BaPt2Au4 (I4/mmm)

The starting structure is a calculated one from the Alexandria database (agm005941117).

We optimised the atoms and lattice with plane-wave r2SCAN in our DFT code, keeping the symmetry. For comparison we relaxed it with the hybrid HSE06 (our DFT code) and PBEsol (our DFT code).

Computing times, on virtual CPUs of a shared AMD EPYC server
Method | k-points | One run
r2SCAN (our DFT code) | 8×8×8 | 85 s on 1 CPU
PBEsol (our DFT code) | 8×8×8 | 40 s on 1 CPU
SCAN (VASP) | 8×8×8 | not given
mBEEF (VASP) | 8×8×8 | not given
HSE06 (our DFT code) | 7×7×7 | 34 s on 8 CPUs
HSE03 (our DFT code) | 7×7×7 | 32 s on 8 CPUs
One run is the wall time to compute the 7-atom cell from scratch, at fixed geometry with those k-points, plus any analysis of its bands, orbitals and charges, which differs between methods.

The resistivity is only the part that phonons cause in a perfect, ordered crystal, by the Boltzmann equation with harmonic phonons and no thermal expansion. In tests, half of 74 compounds measured 1.1 to 2 times r2SCAN's value, or 1.2 to 2.1 times PBEsol's, in part from their defects. A quarter measured more, carbides often several times as much, and a few about a third less than was computed. Spin-orbit coupling is left out, and can matter with Au or Pt: in tests with Ta, W, Re, Ir and Pt, leaving it out put the resistivity 4 to 36% low. The mean over directions is the inverse of the mean conductivity, and is near a polycrystal's value. HSE06 tends to make a metal's bands too wide and its moments too large, so a GGA is often nearer to measurement.

The crystal is tetragonal (I4/mmm). Its primitive cell in POSCAR format:
BaPt2Au4
1.0
-3.5401 3.5401 2.7678
3.5401 -3.5401 2.7678
3.5401 3.5401 -2.7678
Ba Pt Au
1 2 4
Direct
0 0 0
0.75 0.25 0.5
0.25 0.75 0.5
0.3033 0.3033 0.6066
0.6967 0.6967 0.3934
0.3033 0.6967 0
0.6967 0.3033 0

Formation energy (eV/atom): r2SCAN gives −0.371, HSE06 gives −0.348, PBEsol gives −0.319
Volume per atom (Å³): r2SCAN gives 19.82, HSE06 gives 19.86, PBEsol gives 19.19
Resistivity from phonons at 300 K (mean over directions), in μΩ cm: r2SCAN gives 28.9, PBEsol gives 20.9
Bulk modulus (GPa): HSE06 gives 119, PBEsol gives 140

It has no band gap in r2SCAN, and the states at the Fermi level are mainly Pt d and Au s. It has none in HSE06 or HSE03 either.

At 0 K, r2SCAN finds no imaginary vibration in a supercell of 56 atoms.